Relaxed structures: CrCu2ZnN

Biaxial strain was applied to CrCu2ZnN in the (001) plane. Positive strain is tensile. The atoms and the rest of the lattice relaxed, so that the only stress is the imposed one.

CrCu2ZnN (P4/mmm), spin-polarized, relaxed in LDA (our DFT code):
{"group": "P4/mmm", "cell": {"a": 3.813, "c": 3.713}, "sites": [["Cr", "1a", 0, 0, 0], ["Cu", "2e", 0, 0.5, 0.5], ["N", "1b", 0, 0, 0.5], ["Zn", "1c", 0.5, 0.5, 0]]}

CrCu2ZnN (P4/mmm), -1.5% biaxial strain in the (001) plane, spin-polarized, relaxed in PBEsol (VASP):
{"group": "P4/mmm", "cell": {"a": 3.819, "c": 3.778}, "sites": [["Cr", "1a", 0, 0, 0], ["Cu", "2e", 0, 0.5, 0.5], ["N", "1b", 0, 0, 0.5], ["Zn", "1c", 0.5, 0.5, 0]]}

CrCu2ZnN (P4/mmm), -1.5% biaxial strain in the (001) plane, spin-polarized, relaxed in LDA (our DFT code):
{"group": "P4/mmm", "cell": {"a": 3.756, "c": 3.747}, "sites": [["Cr", "1a", 0, 0, 0], ["Cu", "2e", 0, 0.5, 0.5], ["N", "1b", 0, 0, 0.5], ["Zn", "1c", 0.5, 0.5, 0]]}

CrCu2ZnN (P4/mmm), -1.5% biaxial strain in the (001) plane, spin-polarized, relaxed in r2SCAN (our DFT code) (doubtful):
{"group": "P4/mmm", "cell": {"a": 3.826, "c": 4.005}, "sites": [["Cr", "1a", 0, 0, 0], ["Cu", "2e", 0, 0.5, 0.5], ["N", "1b", 0, 0, 0.5], ["Zn", "1c", 0.5, 0.5, 0]]}

CrCu2ZnN (P4/mmm), -3% biaxial strain in the (001) plane, spin-polarized, relaxed in PBEsol (VASP):
{"group": "P4/mmm", "cell": {"a": 3.761, "c": 3.813}, "sites": [["Cr", "1a", 0, 0, 0], ["Cu", "2e", 0, 0.5, 0.5], ["N", "1b", 0, 0, 0.5], ["Zn", "1c", 0.5, 0.5, 0]]}

CrCu2ZnN (P4/mmm), -3% biaxial strain in the (001) plane, spin-polarized, relaxed in LDA (our DFT code):
{"group": "P4/mmm", "cell": {"a": 3.699, "c": 3.784}, "sites": [["Cr", "1a", 0, 0, 0], ["Cu", "2e", 0, 0.5, 0.5], ["N", "1b", 0, 0, 0.5], ["Zn", "1c", 0.5, 0.5, 0]]}

CrCu2ZnN (P4/mmm), -3% biaxial strain in the (001) plane, spin-polarized, relaxed in r2SCAN (our DFT code) (doubtful):
{"group": "P4/mmm", "cell": {"a": 3.768, "c": 4.051}, "sites": [["Cr", "1a", 0, 0, 0], ["Cu", "2e", 0, 0.5, 0.5], ["N", "1b", 0, 0, 0.5], ["Zn", "1c", 0.5, 0.5, 0]]}

CrCu2ZnN (P4/mmm), -4.5% biaxial strain in the (001) plane, spin-polarized, relaxed in PBEsol (VASP):
{"group": "P4/mmm", "cell": {"a": 3.703, "c": 3.85}, "sites": [["Cr", "1a", 0, 0, 0], ["Cu", "2e", 0, 0.5, 0.5], ["N", "1b", 0, 0, 0.5], ["Zn", "1c", 0.5, 0.5, 0]]}

CrCu2ZnN (P4/mmm), -4.5% biaxial strain in the (001) plane, spin-polarized, relaxed in LDA (our DFT code):
{"group": "P4/mmm", "cell": {"a": 3.642, "c": 3.823}, "sites": [["Cr", "1a", 0, 0, 0], ["Cu", "2e", 0, 0.5, 0.5], ["N", "1b", 0, 0, 0.5], ["Zn", "1c", 0.5, 0.5, 0]]}

CrCu2ZnN (P4/mmm), -4.5% biaxial strain in the (001) plane, spin-polarized, relaxed in r2SCAN (our DFT code) (doubtful):
{"group": "P4/mmm", "cell": {"a": 3.71, "c": 4.097}, "sites": [["Cr", "1a", 0, 0, 0], ["Cu", "2e", 0, 0.5, 0.5], ["N", "1b", 0, 0, 0.5], ["Zn", "1c", 0.5, 0.5, 0]]}

CrCu2ZnN (P4/mmm), -4.5% biaxial strain in the (001) plane, other dimensions held, spin-polarized, relaxed in PBEsol (VASP):
{"group": "P4/mmm", "cell": {"a": 3.703, "c": 3.748}, "sites": [["Cr", "1a", 0, 0, 0], ["Cu", "2e", 0, 0.5, 0.5], ["N", "1b", 0, 0, 0.5], ["Zn", "1c", 0.5, 0.5, 0]]}

CrCu2ZnN (P4/mmm), -4.5% biaxial strain in the (001) plane, other dimensions held, spin-polarized, relaxed in LDA (our DFT code):
{"group": "P4/mmm", "cell": {"a": 3.642, "c": 3.713}, "sites": [["Cr", "1a", 0, 0, 0], ["Cu", "2e", 0, 0.5, 0.5], ["N", "1b", 0, 0, 0.5], ["Zn", "1c", 0.5, 0.5, 0]]}

CrCu2ZnN (P4/mmm), -4.5% biaxial strain in the (001) plane, other dimensions held, spin-polarized, relaxed in r2SCAN (our DFT code) (doubtful):
{"group": "P4/mmm", "cell": {"a": 3.71, "c": 3.957}, "sites": [["Cr", "1a", 0, 0, 0], ["Cu", "2e", 0, 0.5, 0.5], ["N", "1b", 0, 0, 0.5], ["Zn", "1c", 0.5, 0.5, 0]]}
